Relaxed structures: In5P3AsSb

Biaxial strain was applied to In5P3AsSb in the (001) plane. Positive strain is tensile. Indices refer to the conventional cell of the ordered crystal (Cm). The atoms and the rest of the lattice relaxed, so that the only stress is the imposed one.

In5P3AsSb (Cm), relaxed in LDA (CP2K):
{"group": "Cm", "cell": {"a": 14.065, "b": 4.246, "c": 10.403, "beta": 119.54}, "sites": [["As", "2a", 0.3951, 0, 0.8455], ["In", "2a", 0.1043, 0.5, 0.3978], ["In", "2a", 0.1904, 0, 0.7774], ["In", "2a", 0.3145, 0.5, 0.2228], ["In", "2a", 0.4019, 0, 0.598], ["In", "2a", 0.4888, 0.5, 0.0047], ["P", "2a", 0.0062, 0, 0.2591], ["P", "2a", 0.0952, 0.5, 0.6363], ["P", "2a", 0.304, 0.5, 0.4589], ["Sb", "2a", 0.1996, 0, 0.0496]]}

In5P3AsSb (Cm), +0.75% biaxial strain in the (001) plane, relaxed in r2SCAN (our DFT code):
{"group": "Cm", "cell": {"a": 14.336, "b": 4.328, "c": 10.515, "beta": 120.11}, "sites": [["As", "2a", 0.3946, 0, 0.8454], ["In", "2a", 0.1046, 0.5, 0.3978], ["In", "2a", 0.1905, 0, 0.7771], ["In", "2a", 0.315, 0.5, 0.2228], ["In", "2a", 0.4021, 0, 0.5981], ["In", "2a", 0.4886, 0.5, 0.004], ["P", "2a", 0.0062, 0, 0.2593], ["P", "2a", 0.0949, 0.5, 0.6363], ["P", "2a", 0.3042, 0.5, 0.4592], ["Sb", "2a", 0.1993, 0, 0.0499]]}

In5P3AsSb (Cm), +0.75% biaxial strain in the (001) plane, relaxed in PBEsol (our DFT code):
{"group": "Cm", "cell": {"a": 14.266, "b": 4.306, "c": 10.465, "beta": 120.11}, "sites": [["As", "2a", 0.3946, 0, 0.8454], ["In", "2a", 0.1047, 0.5, 0.3978], ["In", "2a", 0.1903, 0, 0.7767], ["In", "2a", 0.3152, 0.5, 0.2231], ["In", "2a", 0.4022, 0, 0.5978], ["In", "2a", 0.4885, 0.5, 0.0044], ["P", "2a", 0.0063, 0, 0.2596], ["P", "2a", 0.0949, 0.5, 0.6361], ["P", "2a", 0.3041, 0.5, 0.4592], ["Sb", "2a", 0.1991, 0, 0.0498]]}

In5P3AsSb (Cm), +1.5% biaxial strain in the (001) plane, relaxed in r2SCAN (our DFT code):
{"group": "Cm", "cell": {"a": 14.443, "b": 4.36, "c": 10.507, "beta": 120.69}, "sites": [["As", "2a", 0.3942, 0, 0.8454], ["In", "2a", 0.1049, 0.5, 0.3979], ["In", "2a", 0.1905, 0, 0.7769], ["In", "2a", 0.3152, 0.5, 0.2225], ["In", "2a", 0.4022, 0, 0.5979], ["In", "2a", 0.4886, 0.5, 0.0038], ["P", "2a", 0.0063, 0, 0.2597], ["P", "2a", 0.0948, 0.5, 0.6364], ["P", "2a", 0.3042, 0.5, 0.4592], ["Sb", "2a", 0.199, 0, 0.0502]]}

In5P3AsSb (Cm), +1.5% biaxial strain in the (001) plane, relaxed in PBEsol (our DFT code):
{"group": "Cm", "cell": {"a": 14.373, "b": 4.338, "c": 10.455, "beta": 120.71}, "sites": [["As", "2a", 0.1057, 0.5, 0.1547], ["In", "2a", 0.0115, 0, 0.9958], ["In", "2a", 0.0977, 0.5, 0.4025], ["In", "2a", 0.1845, 0, 0.7772], ["In", "2a", 0.3097, 0.5, 0.2235], ["In", "2a", 0.395, 0, 0.6022], ["P", "2a", 0.1958, 0, 0.5407], ["P", "2a", 0.4053, 0, 0.3637], ["P", "2a", 0.4936, 0.5, 0.7399], ["Sb", "2a", 0.3011, 0.5, 0.9499]]}

In5P3AsSb (Cm), +2.25% biaxial strain in the (001) plane, relaxed in r2SCAN (our DFT code):
{"group": "Cm", "cell": {"a": 14.55, "b": 4.392, "c": 10.5, "beta": 121.27}, "sites": [["As", "2a", 0.1061, 0.5, 0.1546], ["In", "2a", 0.0114, 0, 0.9965], ["In", "2a", 0.0977, 0.5, 0.4024], ["In", "2a", 0.1845, 0, 0.7778], ["In", "2a", 0.3095, 0.5, 0.2233], ["In", "2a", 0.3949, 0, 0.602], ["P", "2a", 0.1957, 0, 0.5407], ["P", "2a", 0.4054, 0, 0.3634], ["P", "2a", 0.4937, 0.5, 0.7399], ["Sb", "2a", 0.3012, 0.5, 0.9495]]}

In5P3AsSb (Cm), +2.25% biaxial strain in the (001) plane, relaxed in PBEsol (our DFT code):
{"group": "Cm", "cell": {"a": 14.479, "b": 4.37, "c": 10.447, "beta": 121.31}, "sites": [["As", "2a", 0.106, 0.5, 0.1547], ["In", "2a", 0.0115, 0, 0.9961], ["In", "2a", 0.0976, 0.5, 0.4027], ["In", "2a", 0.1843, 0, 0.7774], ["In", "2a", 0.3097, 0.5, 0.2236], ["In", "2a", 0.3947, 0, 0.6021], ["P", "2a", 0.1957, 0, 0.5406], ["P", "2a", 0.4055, 0, 0.3636], ["P", "2a", 0.4936, 0.5, 0.7394], ["Sb", "2a", 0.3014, 0.5, 0.9496]]}

In5P3AsSb (Cm), +2.25% biaxial strain in the (001) plane, relaxed in LDA (CP2K):
{"group": "Cm", "cell": {"a": 14.383, "b": 4.342, "c": 10.372, "beta": 121.32}, "sites": [["As", "2a", 0.3941, 0, 0.8454], ["In", "2a", 0.1052, 0.5, 0.398], ["In", "2a", 0.1905, 0, 0.7768], ["In", "2a", 0.3154, 0.5, 0.2219], ["In", "2a", 0.4022, 0, 0.5972], ["In", "2a", 0.4889, 0.5, 0.0038], ["P", "2a", 0.0063, 0, 0.2605], ["P", "2a", 0.0945, 0.5, 0.6367], ["P", "2a", 0.3041, 0.5, 0.4591], ["Sb", "2a", 0.1987, 0, 0.0506]]}

In5P3AsSb (Cm), +2.25% biaxial strain in the (001) plane, other dimensions held, relaxed in r2SCAN (our DFT code):
{"group": "Cm", "cell": {"a": 14.55, "b": 4.392, "c": 10.584, "beta": 120.08}, "sites": [["As", "2a", 0.3944, 0, 0.8456], ["In", "2a", 0.1045, 0.5, 0.3979], ["In", "2a", 0.1909, 0, 0.7773], ["In", "2a", 0.3149, 0.5, 0.222], ["In", "2a", 0.402, 0, 0.5974], ["In", "2a", 0.4888, 0.5, 0.0036], ["P", "2a", 0.006, 0, 0.2594], ["P", "2a", 0.095, 0.5, 0.637], ["P", "2a", 0.304, 0.5, 0.4589], ["Sb", "2a", 0.1994, 0, 0.0508]]}

In5P3AsSb (Cm), +2.25% biaxial strain in the (001) plane, other dimensions held, relaxed in PBEsol (our DFT code):
{"group": "Cm", "cell": {"a": 14.479, "b": 4.37, "c": 10.534, "beta": 120.07}, "sites": [["As", "2a", 0.1056, 0.5, 0.1544], ["In", "2a", 0.0112, 0, 0.996], ["In", "2a", 0.098, 0.5, 0.403], ["In", "2a", 0.1848, 0, 0.7777], ["In", "2a", 0.3093, 0.5, 0.2231], ["In", "2a", 0.3954, 0, 0.6021], ["P", "2a", 0.1961, 0, 0.5411], ["P", "2a", 0.4051, 0, 0.3631], ["P", "2a", 0.4939, 0.5, 0.7403], ["Sb", "2a", 0.3007, 0.5, 0.9493]]}
